Crystal record: CsInBiH (P3m1)

The starting structure is a calculated one from the Alexandria database (agm005180927).

Method
We optimised the atoms and lattice with plane-wave HSE06 in VASP, keeping the symmetry. For comparison we relaxed it with r2SCAN (VASP) and the machine-learned potential MACE-MPA-0.

Computing times, on virtual CPUs of a shared AMD EPYC server
Method | k-points | One run
HSE06 (VASP) | 3×3×2 | 2.8 min on 1 CPU
r2SCAN (VASP) | 7×7×4 | 2.1 min on 1 CPU
MS-PBEl (VASP) | 7×7×4 | 1.7 min on 1 CPU
r2SCAN+rVV10 (VASP) | 7×7×4 | 2.7 min on 1 CPU
sX-LDA (VASP) | 4×4×3 | 2.8 min on 6 CPUs
MACE-MPA-0 | n/a | under 1 s on 1 CPU
One run is the wall time to compute the 4-atom cell from scratch, at fixed geometry with those k-points, plus any analysis of its bands, orbitals and charges, which differs between methods. Semilocal runs correct the energies, forces and stresses of HSE06 (VASP) for a coarse k-mesh, and a single run's time leaves them out.

Spin-orbit coupling is left out of the properties listed below, though the crystal holds Bi. Optical values are for the mean permittivity over polarisations, from direct transitions, broadened by 0.1 eV or more, and lack excitons, local fields and phonons. They have a k-mesh of their own (14×14×8), which can leave them a few per cent off. The onset of absorption is not the band gap. In tests on known crystals, it was typically 23% too low in PBEsol and 8% too low in r2SCAN. The HSE06 k-mesh is coarse, which can put its gap about 0.1 eV off.

Structure
The crystal is trigonal (P3m1). Its primitive cell in JSON:
{"lattice_angstrom": [[-2.3935, -4.1457, 0.0], [4.787, 0.0, 0.0], [0.0, 0.0, 6.8197]], "species": ["H", "In", "Cs", "Bi"], "fractional": [[0.3333, 0.6667, 0.151], [0.3333, 0.6667, 0.4191], [0.0, 0.0, 0.997], [0.6667, 0.3333, 0.5684]]}

Properties
Method | Band gap (eV) | Formation energy (eV/atom) | Volume per atom (Å³) | Onset of strong absorption (10 per μm), in eV
HSE06 | 0.49 | −0.302 | 33.83 | n/a
r2SCAN | 0.22 | −0.362 | 33.70 | 1.63
MACE-MPA-0 | n/a | −0.263 | 33.96 | n/a

In HSE06 the gap is direct; the valence edge is mainly Bi p and In p; the conduction edge is mainly In s and Bi p. With 4×4×3 k-points in place of 3×3×2, HSE06 gives a band gap of 0.42 eV. BLYP in the program Quantum ESPRESSO disagrees on the volume per atom, giving 37.96 Å³.

Stability
At 0 K, PBEsol in the program GPAW finds no imaginary vibration at the zone centre.